Crystal record: WMo3 (Cmme)

The starting structure is that of Mo (Im-3m), with 1/4 of the Mo replaced by W in one ordered arrangement.

Method
The geometry is from PBE (GPAW, 500 eV cutoff) under symmetry constraints. Values from the machine-learned potential PET-OMat-S follow a separate relaxation.

Computing times, on virtual CPUs of a shared server
Method | k-points | One run
PBE (GPAW) | 14×14×2 | 2 min on 8 CPUs
PET-OMat-S | n/a | under 1 s on 1 CPU
One run is the wall time to compute the 8-atom cell from scratch, at fixed geometry with those k-points, plus any analysis of its bands, orbitals and charges, which differs between methods.

The density of states is a broadened average over interpolated bands, and can be 20% or more from the value at the Fermi level itself.

Structure
data_WMo3
_symmetry_space_group_name_H-M 'Cmme'
_symmetry_Int_Tables_number 67
_cell_length_a 3.165
_cell_length_b 4.477
_cell_length_c 17.911
_cell_angle_alpha 90
_cell_angle_beta 90
_cell_angle_gamma 90
loop_
_atom_site_label
_atom_site_fract_x
_atom_site_fract_y
_atom_site_fract_z
Mo1 0 0.25 0.3115
Mo2 0 0.75 0.1868
Mo3 0 0.25 0.0623
W1 0 0.25 0.5631

Properties
Property | Method and value
Formation energy (eV/atom) | PBE gives 0.003, PET-OMat-S gives −0.001
Volume per atom (Å³) | PBE gives 15.86, PET-OMat-S gives 15.89
Bulk modulus (GPa) | PET-OMat-S gives 258
Density of states at E_F (states/eV per atom) | PBE gives 0.61

It has no band gap in PBE, and the states at the Fermi level are mainly Mo d.

Stability
At 0 K, PET-OMat-S finds no imaginary vibration at the zone centre.